Relaxed structures: CuSnO2

In a sheet of CuSnO2, every Sn atom was replaced by Ge or Pb. Each began in the structure of CuSnO2, and the atoms and the in-plane lattice relaxed within its symmetry.

A sheet of CuGeO2, unstable to distortion according to a learned potential, relaxed in PBE (GPAW):
4
Lattice="3.7788 0 0 0 3.7788 0 0 0 14.5118" pbc="T T F"
Ge 0 0 6.612
O 1.889 0 7.617
O 0 1.889 7.617
Cu 1.889 1.889 7.992

A sheet of CuGeO2, held on the lattice of CuSnO2, relaxed in PBE (GPAW):
4
Lattice="3.8444 0 0 0 3.8444 0 0 0 14.5535" pbc="T T F"
Ge 0 0 6.673
O 1.922 0 7.647
O 0 1.922 7.647
Cu 1.922 1.922 7.984
